Relaxed structures: Ti3NbCoAl5

A uniaxial stress strained Ti3NbCoAl5 along [001]. Positive strain is tensile. The atoms and the rest of the lattice relaxed, so that the only stress is the imposed one.

Ti3NbCoAl5 (P4mm), -1% uniaxial strain along [001], relaxed in r2SCAN (VASP):
{"group": "P4mm", "cell": {"a": 2.819, "c": 19.021}, "sites": [["Al", "1a", 0, 0, 0.2165], ["Al", "1a", 0, 0, 0.4271], ["Al", "1a", 0, 0, 0.5748], ["Al", "1a", 0, 0, 0.7846], ["Al", "1a", 0, 0, 0.9969], ["Co", "1b", 0.5, 0.5, 0.5012], ["Nb", "1b", 0.5, 0.5, 0.1061], ["Ti", "1b", 0.5, 0.5, 0.3231], ["Ti", "1b", 0.5, 0.5, 0.6791], ["Ti", "1b", 0.5, 0.5, 0.8907]]}

Ti3NbCoAl5 (P4mm), -1% uniaxial strain along [001], relaxed in PBEsol (VASP):
{"group": "P4mm", "cell": {"a": 2.808, "c": 18.909}, "sites": [["Al", "1a", 0, 0, 0.2162], ["Al", "1a", 0, 0, 0.4266], ["Al", "1a", 0, 0, 0.5755], ["Al", "1a", 0, 0, 0.7848], ["Al", "1a", 0, 0, 0.9969], ["Co", "1b", 0.5, 0.5, 0.5012], ["Nb", "1b", 0.5, 0.5, 0.1061], ["Ti", "1b", 0.5, 0.5, 0.3225], ["Ti", "1b", 0.5, 0.5, 0.6798], ["Ti", "1b", 0.5, 0.5, 0.8904]]}

Ti3NbCoAl5 (P4mm), -2% uniaxial strain along [001], relaxed in r2SCAN (VASP):
{"group": "P4mm", "cell": {"a": 2.828, "c": 18.829}, "sites": [["Al", "1a", 0, 0, 0.2165], ["Al", "1a", 0, 0, 0.427], ["Al", "1a", 0, 0, 0.5749], ["Al", "1a", 0, 0, 0.7846], ["Al", "1a", 0, 0, 0.9969], ["Co", "1b", 0.5, 0.5, 0.5011], ["Nb", "1b", 0.5, 0.5, 0.1062], ["Ti", "1b", 0.5, 0.5, 0.323], ["Ti", "1b", 0.5, 0.5, 0.679], ["Ti", "1b", 0.5, 0.5, 0.8907]]}

Ti3NbCoAl5 (P4mm), -2% uniaxial strain along [001], relaxed in PBEsol (VASP):
{"group": "P4mm", "cell": {"a": 2.817, "c": 18.718}, "sites": [["Al", "1a", 0, 0, 0.2163], ["Al", "1a", 0, 0, 0.4264], ["Al", "1a", 0, 0, 0.5756], ["Al", "1a", 0, 0, 0.7848], ["Al", "1a", 0, 0, 0.9968], ["Co", "1b", 0.5, 0.5, 0.5011], ["Nb", "1b", 0.5, 0.5, 0.1062], ["Ti", "1b", 0.5, 0.5, 0.3224], ["Ti", "1b", 0.5, 0.5, 0.6798], ["Ti", "1b", 0.5, 0.5, 0.8905]]}

Ti3NbCoAl5 (P4mm), -3% uniaxial strain along [001], relaxed in r2SCAN (VASP):
{"group": "P4mm", "cell": {"a": 2.839, "c": 18.636}, "sites": [["Al", "1a", 0, 0, 0.2165], ["Al", "1a", 0, 0, 0.4266], ["Al", "1a", 0, 0, 0.575], ["Al", "1a", 0, 0, 0.7848], ["Al", "1a", 0, 0, 0.997], ["Co", "1b", 0.5, 0.5, 0.5009], ["Nb", "1b", 0.5, 0.5, 0.1063], ["Ti", "1b", 0.5, 0.5, 0.3225], ["Ti", "1b", 0.5, 0.5, 0.6792], ["Ti", "1b", 0.5, 0.5, 0.8911]]}

Ti3NbCoAl5 (P4mm), -3% uniaxial strain along [001], relaxed in PBEsol (VASP):
{"group": "P4mm", "cell": {"a": 2.828, "c": 18.527}, "sites": [["Al", "1a", 0, 0, 0.2162], ["Al", "1a", 0, 0, 0.4261], ["Al", "1a", 0, 0, 0.5757], ["Al", "1a", 0, 0, 0.7851], ["Al", "1a", 0, 0, 0.9969], ["Co", "1b", 0.5, 0.5, 0.501], ["Nb", "1b", 0.5, 0.5, 0.1062], ["Ti", "1b", 0.5, 0.5, 0.3219], ["Ti", "1b", 0.5, 0.5, 0.68], ["Ti", "1b", 0.5, 0.5, 0.891]]}

Ti3NbCoAl5 (P4mm), -3% uniaxial strain along [001], other dimensions held, relaxed in r2SCAN (VASP):
{"group": "P4mm", "cell": {"a": 2.811, "c": 18.636}, "sites": [["Al", "1a", 0, 0, 0.2165], ["Al", "1a", 0, 0, 0.4267], ["Al", "1a", 0, 0, 0.5753], ["Al", "1a", 0, 0, 0.7848], ["Al", "1a", 0, 0, 0.9967], ["Co", "1b", 0.5, 0.5, 0.5011], ["Nb", "1b", 0.5, 0.5, 0.1062], ["Ti", "1b", 0.5, 0.5, 0.3226], ["Ti", "1b", 0.5, 0.5, 0.6794], ["Ti", "1b", 0.5, 0.5, 0.8908]]}

Ti3NbCoAl5 (P4mm), -3% uniaxial strain along [001], other dimensions held, relaxed in PBEsol (VASP):
{"group": "P4mm", "cell": {"a": 2.8, "c": 18.527}, "sites": [["Al", "1a", 0, 0, 0.2163], ["Al", "1a", 0, 0, 0.4261], ["Al", "1a", 0, 0, 0.576], ["Al", "1a", 0, 0, 0.785], ["Al", "1a", 0, 0, 0.9966], ["Co", "1b", 0.5, 0.5, 0.5011], ["Nb", "1b", 0.5, 0.5, 0.1061], ["Ti", "1b", 0.5, 0.5, 0.322], ["Ti", "1b", 0.5, 0.5, 0.6802], ["Ti", "1b", 0.5, 0.5, 0.8906]]}
